Relaxed structures: ZrSi2

One point defect at a time was put into ZrSi2: Zr vacancy; Zr interstitial; B interstitial. The perfect cell has 30 atoms. Its lattice was held, and the atoms relaxed.

A neutral Zr vacancy in ZrSi2 (Cmcm), 30-atom cell, relaxed in r2SCAN:
29
Lattice="-3.6885 0 -7.3327 7.377 0 -3.6663 1.8442 -7.4322 3.6663" pbc="T T T"
Si 1.841 -0.747 -8.282
Si 3.71 -3.784 -8.246
Si 3.822 -6.579 -6.48
Si 5.532 -3.812 -6.457
Si 1.844 -3.714 -6.416
Zr -0.002 -1.587 -6.405
Zr 3.691 -1.587 -6.427
Zr 1.851 -5.898 -4.598
Si -0.021 -3.784 -4.586
Si 3.694 -3.727 -4.58
Si -1.844 -0.675 -4.583
Si 1.847 -0.747 -4.55
Si 5.572 -0.713 -4.577
Zr 5.544 -5.888 -4.543
Si -0.143 -6.578 -2.832
Si 1.854 -3.711 -2.758
Zr -0.012 -1.589 -2.776
Si 3.688 -6.714 -2.75
Si 7.519 -6.578 -2.668
Si 5.523 -3.711 -2.742
Zr 3.688 -1.566 -2.75
Zr 7.389 -1.589 -2.723
Zr 1.833 -5.888 -0.957
Zr 5.526 -5.898 -0.902
Si 0 -3.72 -0.917
Si 3.683 -3.727 -0.92
Si 1.805 -0.713 -0.922
Si 3.555 -6.579 0.981
Si 1.845 -3.812 0.957

A neutral Zr vacancy in ZrSi2 (Cmcm), 30-atom cell, relaxed in PBE:
29
Lattice="-3.7044 0 -7.3588 7.4088 0 -3.6794 1.8522 -7.3948 3.6794" pbc="T T T"
Si 3.727 -3.772 -8.275
Si 1.851 -0.768 -8.312
Si 3.845 -6.515 -6.512
Si 5.556 -3.802 -6.483
Si 1.852 -3.696 -6.439
Zr -0.004 -1.575 -6.429
Zr 3.709 -1.575 -6.449
Zr 1.861 -5.877 -4.614
Zr 5.57 -5.867 -4.557
Si -0.023 -3.772 -4.603
Si 3.712 -3.709 -4.596
Si 1.853 -0.768 -4.566
Si -1.852 -0.683 -4.599
Si 5.597 -0.731 -4.594
Si -0.152 -6.508 -2.855
Si 3.704 -6.664 -2.76
Si 1.863 -3.694 -2.769
Zr -0.013 -1.577 -2.786
Zr 3.704 -1.55 -2.76
Si 7.561 -6.508 -2.664
Si 5.545 -3.694 -2.75
Zr 7.422 -1.577 -2.733
Zr 1.839 -5.867 -0.962
Zr 5.548 -5.877 -0.905
Si 0 -3.701 -0.92
Si 3.696 -3.709 -0.923
Si 1.812 -0.731 -0.925
Si 3.564 -6.515 0.993
Si 1.853 -3.802 0.964

A neutral Zr interstitial in ZrSi2 (Cmcm), 30-atom cell, relaxed in r2SCAN:
31
Lattice="-3.6885 0 -7.3327 7.377 0 -3.6663 1.8442 -7.4322 3.6663" pbc="T T T"
Si 3.478 -3.809 -8.418
Si 1.75 -0.647 -8.29
Zr 5.252 -3.372 -6.61
Si 3.648 -6.555 -6.449
Si 1.879 -3.69 -6.431
Zr -0.008 -1.558 -6.426
Zr 3.447 -1.334 -6.387
Si -0.015 -3.643 -4.778
Zr 1.75 -5.828 -4.562
Zr 5.508 -5.847 -4.574
Si 3.595 -3.707 -4.555
Si 5.488 -0.789 -4.62
Si 1.752 -0.673 -4.56
Si -1.889 -0.915 -4.422
Si -0.053 -4.745 -2.754
Zr 3.667 -1.498 -2.762
Si -0.034 -6.993 -2.675
Si 3.607 -6.594 -2.746
Si 7.314 -6.615 -2.737
Si 5.422 -3.687 -2.738
Si 2.025 -3.598 -2.721
Zr 0.094 -1.5 -2.7
Zr 7.318 -1.548 -2.699
Zr 1.768 -5.811 -0.91
Zr 5.432 -5.848 -0.911
Si 3.64 -3.694 -0.892
Si 1.855 -0.826 -0.917
Si -0.128 -3.605 -0.754
Si 3.637 -6.643 0.938
Si 1.794 -3.7 0.932
Zr 1.843 -5.924 2.722

A neutral Zr interstitial in ZrSi2 (Cmcm), 30-atom cell, relaxed in PBE:
31
Lattice="-3.7044 0 -7.3588 7.4088 0 -3.6794 1.8522 -7.3948 3.6794" pbc="T T T"
Si 3.513 -3.761 -8.434
Si 1.759 -0.653 -8.329
Zr 5.271 -3.385 -6.56
Si 3.668 -6.475 -6.471
Zr -0.001 -1.538 -6.462
Si 1.884 -3.675 -6.45
Zr 3.462 -1.334 -6.425
Si -0.05 -3.608 -4.798
Zr 1.752 -5.807 -4.579
Zr 5.535 -5.832 -4.583
Si 5.513 -0.801 -4.643
Si 1.766 -0.691 -4.582
Si 3.591 -3.698 -4.55
Si -1.892 -0.972 -4.448
Si 7.352 -6.578 -2.757
Si 3.626 -6.538 -2.759
Si -0.037 -4.715 -2.767
Zr 3.689 -1.477 -2.778
Si -0.036 -6.968 -2.685
Si 5.448 -3.665 -2.737
Si 2.038 -3.568 -2.716
Zr 0.093 -1.489 -2.721
Zr 7.34 -1.522 -2.72
Zr 1.776 -5.792 -0.919
Zr 5.463 -5.824 -0.918
Si 3.659 -3.675 -0.889
Si 1.863 -0.85 -0.929
Si -0.136 -3.583 -0.749
Si 3.653 -6.584 0.933
Si 1.793 -3.673 0.915
Zr 1.847 -5.885 2.728

A neutral B interstitial in ZrSi2 (Cmcm), 30-atom cell, relaxed in r2SCAN:
31
Lattice="-3.6885 0 -7.3327 7.377 0 -3.6663 1.8442 -7.4322 3.6663" pbc="T T T"
Si 3.681 -3.774 -8.251
Si 1.84 -0.792 -8.243
Zr 3.725 -1.603 -6.459
Si 3.698 -6.713 -6.421
Si 5.526 -3.765 -6.427
Si 1.844 -3.711 -6.416
Zr -0.037 -1.603 -6.373
Zr -1.844 -5.915 -4.583
Zr 1.869 -5.876 -4.599
Zr 5.528 -5.858 -4.576
Si 0.008 -3.774 -4.581
Si 3.662 -3.722 -4.58
B -1.844 -2.498 -4.583
Si 1.848 -0.792 -4.589
Si 5.535 -0.807 -4.588
Si -1.844 -0.51 -4.583
Si 0.008 -6.602 -2.799
Si 5.525 -3.717 -2.764
Zr -0.033 -1.613 -2.783
Si 3.688 -6.696 -2.75
Si 7.369 -6.602 -2.7
Si 1.852 -3.717 -2.735
Zr 3.688 -1.593 -2.75
Zr 7.41 -1.613 -2.717
Zr 1.849 -5.858 -0.924
Zr 5.507 -5.876 -0.9
Si 0 -3.712 -0.917
Si 3.715 -3.722 -0.919
Si 1.842 -0.807 -0.911
Si 3.679 -6.713 0.922
Si 1.851 -3.765 0.927

A neutral B interstitial in ZrSi2 (Cmcm), 30-atom cell, relaxed in PBE:
31
Lattice="-3.7044 0 -7.3588 7.4088 0 -3.6794 1.8522 -7.3948 3.6794" pbc="T T T"
Si 3.684 -3.76 -8.28
Si 1.846 -0.812 -8.27
Zr 3.744 -1.586 -6.483
Si 3.714 -6.662 -6.443
Si 1.852 -3.693 -6.439
Si 5.548 -3.747 -6.438
Zr -0.04 -1.586 -6.395
Zr -1.852 -5.892 -4.599
Zr 1.878 -5.856 -4.617
Zr 5.549 -5.833 -4.593
Si 0.02 -3.76 -4.598
Si 3.676 -3.702 -4.597
B -1.852 -2.503 -4.599
Si 1.858 -0.812 -4.607
Si 5.561 -0.826 -4.604
Si -1.852 -0.506 -4.599
Si 3.704 -6.641 -2.76
Si 0.008 -6.541 -2.811
Si 5.548 -3.698 -2.774
Zr -0.035 -1.597 -2.798
Zr 3.704 -1.577 -2.76
Si 7.4 -6.541 -2.708
Si 1.86 -3.698 -2.745
Zr 7.444 -1.597 -2.721
Zr 5.53 -5.856 -0.902
Zr 1.86 -5.833 -0.926
Si 0 -3.691 -0.92
Si 3.733 -3.702 -0.922
Si 1.847 -0.826 -0.915
Si 3.694 -6.662 0.924
Si 1.861 -3.747 0.919
